Relaxed structures: HfSnO4

In HfSnO4, every Sn atom was replaced by V, Ge, Nb or W. Each began in the structure of HfSnO4, and the atoms and the lattice relaxed within its symmetry.

HfSnO4 (I-4m2), relaxed in r2SCAN (VASP):
{"group": "I-4m2", "cell": {"a": 3.959, "c": 10.585}, "sites": [["Hf", "2a", 0, 0, 0], ["O", "4e", 0, 0, 0.2014], ["O", "4f", 0, 0.5, 0.0509], ["Sn", "2c", 0, 0.5, 0.25]]}

HfSnO4 (I-4m2), relaxed in PBEsol (Quantum ESPRESSO):
{"group": "I-4m2", "cell": {"a": 3.956, "c": 10.654}, "sites": [["Hf", "2a", 0, 0, 0], ["O", "4e", 0, 0, 0.2001], ["O", "4f", 0, 0.5, 0.0517], ["Sn", "2c", 0, 0.5, 0.25]]}

HfSnO4 (I-4m2), relaxed in vdW-DF3-opt1 (Quantum ESPRESSO):
{"group": "I-4m2", "cell": {"a": 3.964, "c": 10.658}, "sites": [["Hf", "2a", 0, 0, 0], ["O", "4e", 0, 0, 0.2003], ["O", "4f", 0, 0.5, 0.0511], ["Sn", "2c", 0, 0.5, 0.25]]}

HfVO4 (I-4m2), spin-polarized, unstable to distortion according to a learned potential, relaxed in r2SCAN (VASP):
{"group": "I-4m2", "cell": {"a": 3.849, "c": 9.955}, "sites": [["Hf", "2a", 0, 0, 0], ["O", "4e", 0, 0, 0.2171], ["O", "4f", 0, 0.5, 0.0551], ["V", "2c", 0, 0.5, 0.25]]}

HfGeO4 (I-4m2), relaxed in r2SCAN (VASP):
{"group": "I-4m2", "cell": {"a": 3.813, "c": 10.054}, "sites": [["Ge", "2c", 0, 0.5, 0.25], ["Hf", "2a", 0, 0, 0], ["O", "4e", 0, 0, 0.2133], ["O", "4f", 0, 0.5, 0.0629]]}

HfNbO4 (I-4m2), relaxed in r2SCAN (VASP):
{"group": "I-4m2", "cell": {"a": 3.969, "c": 10.311}, "sites": [["Hf", "2a", 0, 0, 0], ["Nb", "2c", 0, 0.5, 0.25], ["O", "4e", 0, 0, 0.2054], ["O", "4f", 0, 0.5, 0.048]]}

HfNbO4 (I-4m2), relaxed in PBEsol (Quantum ESPRESSO):
{"group": "I-4m2", "cell": {"a": 3.98, "c": 10.161}, "sites": [["Hf", "2a", 0, 0, 0], ["Nb", "2c", 0, 0.5, 0.25], ["O", "4e", 0, 0, 0.209], ["O", "4f", 0, 0.5, 0.0467]]}

HfWO4 (I-4m2), relaxed in r2SCAN (VASP):
{"group": "I-4m2", "cell": {"a": 4.006, "c": 9.33}, "sites": [["Hf", "2a", 0, 0, 0], ["O", "4e", 0, 0, 0.2371], ["O", "4f", 0, 0.5, 0.0274], ["W", "2c", 0, 0.5, 0.25]]}

HfWO4 (I-4m2), relaxed in vdW-DF3-opt1 (Quantum ESPRESSO):
{"group": "I-4m2", "cell": {"a": 4.019, "c": 9.2}, "sites": [["Hf", "2a", 0, 0, 0], ["O", "4e", 0, 0, 0.2396], ["O", "4f", 0, 0.5, 0.0244], ["W", "2c", 0, 0.5, 0.25]]}

HfVO4 (I-4m2), held on the lattice of HfSnO4, spin-polarized, relaxed in r2SCAN (VASP):
{"group": "I-4m2", "cell": {"a": 3.959, "c": 10.585}, "sites": [["Hf", "2a", 0, 0, 0], ["O", "4e", 0, 0, 0.2073], ["O", "4f", 0, 0.5, 0.0593], ["V", "2c", 0, 0.5, 0.25]]}

HfVO4 (I-4m2), held on the lattice of HfSnO4, spin-polarized, relaxed in PBEsol (Quantum ESPRESSO):
{"group": "I-4m2", "cell": {"a": 3.956, "c": 10.653}, "sites": [["Hf", "2a", 0, 0, 0], ["O", "4e", 0, 0, 0.2071], ["O", "4f", 0, 0.5, 0.0609], ["V", "2c", 0, 0.5, 0.25]]}
